Orthorhombic AuGaSSe from first principles

This crystal was modelled from CuGaSSe (I212121; itself made from CuGaSe2 by substitution) by replacing Cu by Au.

How was it computed?
GPAW relaxed the cell in PBE, with GPAW's PBE PAW data sets, plane waves to 550 eV, Gaussian smearing of 0.02 eV. A copy was also relaxed with the machine-learned potential SevenNet-0.

Computing times, on virtual CPUs of a shared server
Method | k-points | One run
PBE (GPAW) | 6×6×6 | 2.7 min on 2 CPUs
rSCAN (VASP) | 6×6×6 | not given
SevenNet-0 | n/a | under 1 s on 1 CPU
One run is the wall time to compute the 8-atom cell from scratch, at fixed geometry with those k-points, plus any analysis of its bands, orbitals and charges, which differs between methods.

A machine-learned potential finds that this structure, once disturbed, distorts and gains at least 60 meV per atom. The formation energy's elemental references include the S8 molecule.

Where are the atoms?
The crystal is orthorhombic (I212121). Its primitive cell in extended XYZ format, in Å:
8
Lattice="-2.9428 -2.8863 5.6071 2.9428 2.8863 5.6071 -2.9428 2.8863 -5.6071" pbc="T T T"
S 1.266 2.886 2.804
S -1.266 0 2.804
Au 0 1.443 7.257
Au -2.943 1.443 3.957
Ga 0 1.443 1.409
Ga -2.943 1.443 -1.409
Se -4.414 0.068 0
Se -1.471 2.819 0

Ga has 2 S at 2.37 and 2 Se at 2.46 Å; Au has 2 S at 2.49 and 2 Se at 2.68 Å.

What does the calculation predict?
Formation energy (eV/atom): PBE gives −0.346, SevenNet-0 gives −0.354
Volume per atom (Å³): PBE gives 23.81, SevenNet-0 gives 23.22
Bulk modulus (GPa): SevenNet-0 gives 53
Highest TO phonon at Γ (cm⁻¹): PBE gives 316, SevenNet-0 gives 283

It has no band gap in PBE.

What is known of its stability?
At 0 K, PBE finds it unstable, with imaginary vibration at the zone centre (down to 31i cm⁻¹).